Computed properties of CaY2InN (P4/mmm)

The starting structure is a calculated one from the Alexandria database (agm001614609).

r2SCAN: meta-GGA DFT (our DFT code), gave the structure
PBEsol: plane-wave DFT (our DFT code), relaxed for itself
PET-OMAD-S: machine-learned potential, relaxed for itself
TASK: meta-GGA DFT (VASP), at the r2SCAN geometry

Computing times, on virtual CPUs of a shared AMD EPYC server
Method | k-points | One run
r2SCAN (our DFT code) | 8×8×8 | 39 s on 1 CPU
r2SCAN (VASP) | 8×8×8 | not given
PBEsol (our DFT code) | 8×8×8 | 32 s on 1 CPU
TASK (VASP) | 8×8×8 | not given
r2SCAN+SOC (our DFT code) | 8×8×8 | 86 s on 1 CPU
HSE06 (our DFT code) | 8×8×8 | 70 s on 6 CPUs
PET-OMAD-S | n/a | under 1 s on 1 CPU
One run is the wall time to compute the 5-atom cell from scratch, at fixed geometry with those k-points, plus any analysis of its bands, orbitals and charges, which differs between methods.

TASK is a meta-GGA for band gaps, whose exchange depends strongly on the kinetic energy density, with LDA correlation. The density of states is a broadened average over interpolated bands, and can be 20% or more from the value at the Fermi level itself.

The crystal is tetragonal (P4/mmm). Its primitive cell in extended XYZ format, in Å:
5
Lattice="4.8282 0 0 0 4.8282 0 0 0 4.8445" pbc="T T T"
N 0 0 2.422
Ca 0 0 0
Y 0 2.414 2.422
Y 2.414 0 2.422
In 2.414 2.414 0

At 0 K, PBEsol finds no imaginary vibration at the zone centre.

Formation energy (eV/atom): r2SCAN gives −1.123, PBEsol gives −1.023, PET-OMAD-S gives −1.042
Bulk modulus (GPa): PBEsol gives 81, PET-OMAD-S gives 78
Density of states within 0.4 eV of E_F (states/eV per atom): r2SCAN gives 0.22, PBEsol gives 0.38, TASK gives 0.12
Shear modulus (GPa): PBEsol gives 64, PET-OMAD-S gives 58